TaPdGe (P-6m2)

This crystal was built from HfPdGe (P-6m2) by replacing Hf by Ta.

How was it computed?
r2SCAN: meta-GGA DFT (our DFT code), gave the structure
PBEsol: plane-wave DFT (our DFT code), relaxed for itself

Computing times, on virtual CPUs of a shared AMD EPYC server
Method | k-points | One run
r2SCAN (our DFT code) | 10×10×12 | 40 s on 1 CPU
PBEsol (our DFT code) | 10×10×12 | 29 s on 1 CPU
SCAN+rVV10 (VASP) | 10×10×12 | not given
SCAN (GPAW) | 10×10×12 | not given
HSE06 (our DFT code) | 8×8×10 | 52 s on 2 CPUs
RPA@r2SCAN (VASP) | n/a | not given
PBEsol+DMFT (w2dynamics) | 22×16×16 | not given
One run is the wall time to compute the 3-atom cell from scratch, at fixed geometry with those k-points, plus any analysis of its bands, orbitals and charges, which differs between methods. The RPA's time for a cell covers about twenty starts of its program, on the primitive cell and several k-meshes, which count as one run. DMFT's k-points and times are for primitive cells, which can have fewer atoms, and one run covers its bands and all the iterations of its loop.

The plasma energy is the unscreened one, from the bands' slopes on the Fermi surface, which was sampled on a fine grid of its own, and not on the k-mesh. It is not the plasmon's energy, which is shifted by transitions between bands. Among metals that have been measured, Drude fits to optical data mostly come within 10% of such values for simple and noble metals. They are up to about 40% lower for transition metals and their compounds, and lower still for strongly correlated ones. The mean over directions is a root mean square. Spin-orbit coupling can matter with Ta: in tests on metals with 5d elements, it lowered the plasma energy by 5% typically and 17% at most. The resistivity is only the part that phonons cause in a perfect, ordered crystal, by the Boltzmann equation with harmonic phonons and no thermal expansion. ABINIT's is scaled to our DFT code's PBEsol plasma energy. In tests, half of 74 compounds measured 1.1 to 2 times r2SCAN's value, or 1.2 to 2.1 times PBEsol's, in part from their defects. A quarter measured more, carbides often several times as much, and a few about a third less than was computed. Spin-orbit coupling is left out, and can matter with Ta: in tests with Ta, W, Re, Ir and Pt, leaving it out put the resistivity 4 to 36% low. With a mean free path under about 3 nm a real metal's resistivity begins to saturate. That is left out, and may be why PBEsol puts titanium's and vanadium's about 25% high. Vanadium's is 60% high in r2SCAN, which makes its coupling too strong. The mean over directions is the inverse of the mean conductivity, and is near a polycrystal's value.

Where are the atoms?
The crystal is hexagonal (P-6m2). Its primitive cell in fractional coordinates:
a, b, c = 4.328, 4.328, 2.896 Å; α, β, γ = 90°, 90°, 120°
Ge 0.6667 0.3333 0.5
Pd 0.3333 0.6667 0.5
Ta 0 0 0

What does the calculation predict?
Property | r2SCAN | PBEsol
Formation energy (eV/atom) | −0.285 | −0.368
Volume per atom (Å³) | 15.66 | 15.43
Resistivity from phonons at 300 K (mean over directions), in μΩ cm | 62.3 | 48.0
Drude plasma energy (mean over directions), in eV | 4.20 | 4.18

It has no band gap in r2SCAN, and the states at the Fermi level are mainly Ta d. It has none in HSE06 either. Dynamical mean-field theory (PBEsol+DMFT in w2dynamics; U = 5.1 eV and J = 0.7 eV on Pd d) describes the paramagnet at 600 K. Such results depend on U and J. The paramagnet is a Fermi liquid. It has a mass enhancement of 1.0 and no large unscreened d moment.

What is known of its stability?
At 0 K, r2SCAN finds no imaginary vibration in a supercell of 192 atoms. The RPA's numerical error is about 5 meV per atom in a crystal with a clear gap and 15 in one without, or at times three times that, so it doesn't resolve smaller differences. In RPA@r2SCAN (VASP), at the r2SCAN geometry, this crystal's formation energy from the elements is −0.349 eV/atom.